Relaxed structures: CoNi3Si8

In CoNi3Si8, one Ni atom in 12 (site 2 of 2) was replaced by Mn or Fe. All runs used one cell of 48 atoms, in which the atoms and the lattice relaxed.

CoNi3Si8 (P4/mmm), relaxed in LDA:
{"group": "P4/mmm", "cell": {"a": 3.768, "c": 10.568}, "sites": [["Co", "1d", 0.5, 0.5, 0.5], ["Ni", "1c", 0.5, 0.5, 0], ["Ni", "2g", 0, 0, 0.2482], ["Si", "4i", 0, 0.5, 0.1258], ["Si", "4i", 0, 0.5, 0.3779]]}

Mn substituting for Ni (site 2 of 2) in CoNi3Si8 (P4/mmm), 1 in 12, relaxed in LDA:
{"group": "I4/mmm", "cell": {"a": 7.507, "c": 21.259}, "sites": [["Co", "4d", 0, 0.5, 0.25], ["Co", "4e", 0, 0, 0.2532], ["Mn", "2b", 0, 0, 0.5], ["Ni", "2a", 0, 0, 0], ["Ni", "4c", 0, 0.5, 0], ["Ni", "16m", 0.2463, 0.2463, 0.1253], ["Si", "16n", 0, 0.2464, 0.4374], ["Si", "16n", 0, 0.2474, 0.1906], ["Si", "16n", 0, 0.2517, 0.3127], ["Si", "16n", 0, 0.2518, 0.0626]]}

Fe substituting for Ni (site 2 of 2) in CoNi3Si8 (P4/mmm), 1 in 12, relaxed in LDA:
{"group": "I4/mmm", "cell": {"a": 7.499, "c": 21.252}, "sites": [["Co", "4d", 0, 0.5, 0.25], ["Co", "4e", 0, 0, 0.2523], ["Fe", "2b", 0, 0, 0.5], ["Ni", "2a", 0, 0, 0], ["Ni", "4c", 0, 0.5, 0], ["Ni", "16m", 0.2477, 0.2477, 0.1248], ["Si", "16n", 0, 0.2463, 0.4377], ["Si", "16n", 0, 0.2481, 0.19], ["Si", "16n", 0, 0.2511, 0.3122], ["Si", "16n", 0, 0.2515, 0.0627]]}
